Relaxed structures: GaAl3O6

In GaAl3O6, one Al atom in 12 (site 2 of 3) was replaced by Si or Ge. All runs used one cell of 40 atoms, in which the atoms and the lattice relaxed.

Si substituting for Al (site 2 of 3) in GaAl3O6 (R3), 1 in 12, relaxed in PBE (VASP):
{"group": "R3", "cell": {"a": 9.793, "c": 13.242}, "sites": [["Al", "3a", 0, 0, 0.3475], ["Al", "3a", 0, 0, 0.6456], ["Al", "9b", 0.0007, 0.5019, 0.6485], ["Al", "9b", 0.0009, 0.502, 0.3492], ["Al", "9b", 0.0014, 0.5012, 0.8543], ["Ga", "3a", 0, 0, 0.1389], ["Ga", "9b", 0.0044, 0.5007, 0.1372], ["O", "9b", 0.0014, 0.1577, 0.2534], ["O", "9b", 0.0051, 0.658, 0.2559], ["O", "9b", 0.0089, 0.8604, 0.7537], ["O", "9b", 0.0104, 0.1808, 0.5875], ["O", "9b", 0.0114, 0.8216, 0.0839], ["O", "9b", 0.0119, 0.3197, 0.0812], ["O", "9b", 0.1635, 0.0078, 0.9168], ["O", "9b", 0.1791, 0.692, 0.0838], ["Si", "3a", 0, 0, 0.8517]]}

Ge substituting for Al (site 2 of 3) in GaAl3O6 (R3), 1 in 12, spin-polarized, relaxed in PBE (VASP):
{"group": "R3", "cell": {"a": 9.811, "c": 13.36}, "sites": [["Al", "3a", 0, 0, 0.3482], ["Al", "3a", 0, 0, 0.648], ["Al", "9b", 0.0002, 0.4994, 0.8544], ["Al", "9b", 0.0008, 0.4997, 0.3493], ["Al", "9b", 0.1682, 0.8302, 0.9833], ["Ga", "3a", 0, 0, 0.1411], ["Ga", "9b", 0.0035, 0.5026, 0.1409], ["Ge", "3a", 0, 0, 0.8616], ["O", "9b", 0.0033, 0.8461, 0.7436], ["O", "9b", 0.0036, 0.1565, 0.2534], ["O", "9b", 0.007, 0.3532, 0.7516], ["O", "9b", 0.0094, 0.1769, 0.5853], ["O", "9b", 0.0108, 0.6771, 0.5842], ["O", "9b", 0.0135, 0.8262, 0.0822], ["O", "9b", 0.1558, 0.4774, 0.5898], ["O", "9b", 0.1763, 0.6891, 0.0825]]}
